Crystal record: Mg5In4Al (P4/mmm)

The starting structure is a calculated one from the Alexandria database (agm003649134).

How was it computed?
Structure relaxed by r2SCAN in our DFT code. Relaxed separately: PBEsol (our DFT code) and the machine-learned potential PET-OMat-S.

Computing times, on virtual CPUs of a shared AMD EPYC server
Method | k-points | One run
r2SCAN (our DFT code) | 10×10×2 | 61 s on 1 CPU
r2SCAN (VASP) | 10×10×2 | not given
PBEsol (our DFT code) | 10×10×2 | 40 s on 1 CPU
MS-PBEl (VASP) | 10×10×2 | not given
r2SCAN+SOC (our DFT code) | 10×10×2 | 69 s on 2 CPUs
HSE06 (our DFT code) | 10×10×2 | 39 s on 8 CPUs
PET-OMat-S | n/a | under 1 s on 1 CPU
One run is the wall time to compute the 10-atom cell from scratch, at fixed geometry with those k-points, plus any analysis of its bands, orbitals and charges, which differs between methods.

The density of states is a broadened average over interpolated bands, and can be 20% or more from the value at the Fermi level itself.

Where are the atoms?
The crystal is tetragonal, P4/mmm (No. 123), with a = 3.199 Å, c = 21.454 Å. Its sites are Mg 1a (0, 0, 0), 2g (0, 0, 0.2028), 2g (0, 0, 0.4079); Al 1d (1/2, 1/2, 1/2); In 2h (1/2, 1/2, 0.1013), 2h (1/2, 1/2, 0.3044).

What does the calculation predict?
Formation energy (eV/atom): r2SCAN gives −0.098, PBEsol gives −0.092, PET-OMat-S gives −0.068
Volume per atom (Å³): r2SCAN gives 21.95, PBEsol gives 21.77, PET-OMat-S gives 22.64
Bulk modulus (GPa): PBEsol gives 47, PET-OMat-S gives 40
Density of states at E_F (states/eV per atom): r2SCAN gives 0.34, PBEsol gives 0.37
Highest phonon at Γ (cm⁻¹): PBEsol gives 246, PET-OMat-S gives 245

It has no band gap in r2SCAN. It has none in HSE06 either.

What is known of its stability?
At 0 K, PBEsol finds no imaginary vibration at the zone centre, though PET-OMat-S finds it unstable, with imaginary vibration in a supercell of 40 atoms (down to 51i cm⁻¹).